Relaxed structures: Rb3AlF6

In Rb3AlF6, every Rb atom was replaced by K or Cs. Each began in the structure of Rb3AlF6, and the atoms and the lattice relaxed within its symmetry.

Rb3AlF6 (I4/m), relaxed in r2SCAN:
{"group": "I4/m", "cell": {"a": 6.205, "c": 8.987}, "sites": [["Al", "2b", 0, 0, 0.5], ["F", "4e", 0, 0, 0.297], ["F", "8h", 0.1487, 0.748, 0.5], ["Rb", "2a", 0, 0, 0], ["Rb", "4d", 0, 0.5, 0.25]]}

K3AlF6 (I4/m), relaxed in HSE06:
{"group": "I4/m", "cell": {"a": 6.016, "c": 8.72}, "sites": [["Al", "2b", 0, 0, 0.5], ["F", "4e", 0, 0, 0.291], ["F", "8h", 0.1438, 0.7346, 0.5], ["K", "2a", 0, 0, 0], ["K", "4d", 0, 0.5, 0.25]]}

K3AlF6 (I4/m), relaxed in PBEsol:
{"group": "I4/m", "cell": {"a": 5.964, "c": 8.669}, "sites": [["Al", "2b", 0, 0, 0.5], ["F", "4e", 0, 0, 0.2891], ["F", "8h", 0.143, 0.7302, 0.5], ["K", "2a", 0, 0, 0], ["K", "4d", 0, 0.5, 0.25]]}

K3AlF6 (I4/m), relaxed in r2SCAN:
{"group": "I4/m", "cell": {"a": 5.954, "c": 8.673}, "sites": [["Al", "2b", 0, 0, 0.5], ["F", "4e", 0, 0, 0.29], ["F", "8h", 0.1443, 0.732, 0.5], ["K", "2a", 0, 0, 0], ["K", "4d", 0, 0.5, 0.25]]}

Cs3AlF6 (I4/m), relaxed in PBEsol:
{"group": "I4/m", "cell": {"a": 6.482, "c": 9.308}, "sites": [["Al", "2b", 0, 0, 0.5], ["Cs", "2a", 0, 0, 0], ["Cs", "4d", 0, 0.5, 0.25], ["F", "4e", 0, 0, 0.303], ["F", "8h", 0.1531, 0.7631, 0.5]]}

Cs3AlF6 (I4/m), relaxed in r2SCAN:
{"group": "I4/m", "cell": {"a": 6.528, "c": 9.321}, "sites": [["Al", "2b", 0, 0, 0.5], ["Cs", "2a", 0, 0, 0], ["Cs", "4d", 0, 0.5, 0.25], ["F", "4e", 0, 0, 0.3043], ["F", "8h", 0.1626, 0.7734, 0.5]]}

K3AlF6 (I4/m), held on the lattice of Rb3AlF6, relaxed in HSE06:
{"group": "I4/m", "cell": {"a": 6.263, "c": 9.041}, "sites": [["Al", "2b", 0, 0, 0.5], ["F", "4e", 0, 0, 0.2962], ["F", "8h", 0.1415, 0.7431, 0.5], ["K", "2a", 0, 0, 0], ["K", "4d", 0, 0.5, 0.25]]}

K3AlF6 (I4/m), held on the lattice of Rb3AlF6, relaxed in PBEsol:
{"group": "I4/m", "cell": {"a": 6.196, "c": 8.979}, "sites": [["Al", "2b", 0, 0, 0.5], ["F", "4e", 0, 0, 0.294], ["F", "8h", 0.1417, 0.7386, 0.5], ["K", "2a", 0, 0, 0], ["K", "4d", 0, 0.5, 0.25]]}

K3AlF6 (I4/m), held on the lattice of Rb3AlF6, relaxed in r2SCAN:
{"group": "I4/m", "cell": {"a": 6.206, "c": 8.985}, "sites": [["Al", "2b", 0, 0, 0.5], ["F", "4e", 0, 0, 0.295], ["F", "8h", 0.1439, 0.7417, 0.5], ["K", "2a", 0, 0, 0], ["K", "4d", 0, 0.5, 0.25]]}
